Relaxed structures: Ni2Cu3

Biaxial strain was applied to Ni2Cu3 in the (001) plane. Positive strain is tensile. Indices refer to the conventional cell of the ordered crystal (C2/m). On the cubic axes of the simpler crystal in which Ni and Cu aren't told apart, (001) is of the type {210}. The atoms and the rest of the lattice relaxed, so that the only stress is the imposed one.

Ni2Cu3 (C2/m), -2% biaxial strain in the (001) plane, relaxed in PBE (GPAW):
{"group": "C2/m", "cell": {"a": 7.807, "b": 3.523, "c": 5.605, "beta": 132.89}, "sites": [["Cu", "2c", 0, 0, 0.5], ["Cu", "4i", 0.0982, 0.5, 0.2979], ["Ni", "4i", 0.1975, 0, 0.0946]]}

Ni2Cu3 (C2/m), -1% biaxial strain in the (001) plane, relaxed in PBE (GPAW):
{"group": "C2/m", "cell": {"a": 7.886, "b": 3.559, "c": 5.62, "beta": 133.74}, "sites": [["Cu", "2c", 0, 0, 0.5], ["Cu", "4i", 0.0981, 0.5, 0.298], ["Ni", "4i", 0.1977, 0, 0.0951]]}

Ni2Cu3 (C2/m), +1% biaxial strain in the (001) plane, relaxed in PBE (GPAW):
{"group": "C2/m", "cell": {"a": 7.949, "b": 3.631, "c": 5.638, "beta": 134.47}, "sites": [["Cu", "2d", 0, 0.5, 0.5], ["Cu", "4i", 0.2002, 0.5, 0.1021], ["Ni", "4i", 0.1022, 0, 0.3002]]}

Ni2Cu3 (C2/m), +2% biaxial strain in the (001) plane, relaxed in PBE (GPAW):
{"group": "C2/m", "cell": {"a": 7.861, "b": 3.667, "c": 5.594, "beta": 133.44}, "sites": [["Cu", "2d", 0, 0.5, 0.5], ["Cu", "4i", 0.2003, 0.5, 0.1022], ["Ni", "4i", 0.102, 0, 0.3001]]}

Ni2Cu3 (C2/m), +2% biaxial strain in the (001) plane, other dimensions held, relaxed in PBE (GPAW):
{"group": "C2/m", "cell": {"a": 8.035, "b": 3.667, "c": 5.698, "beta": 134.53}, "sites": [["Cu", "2c", 0, 0, 0.5], ["Cu", "4i", 0.0977, 0.5, 0.8975], ["Ni", "4i", 0.1979, 0, 0.3003]]}
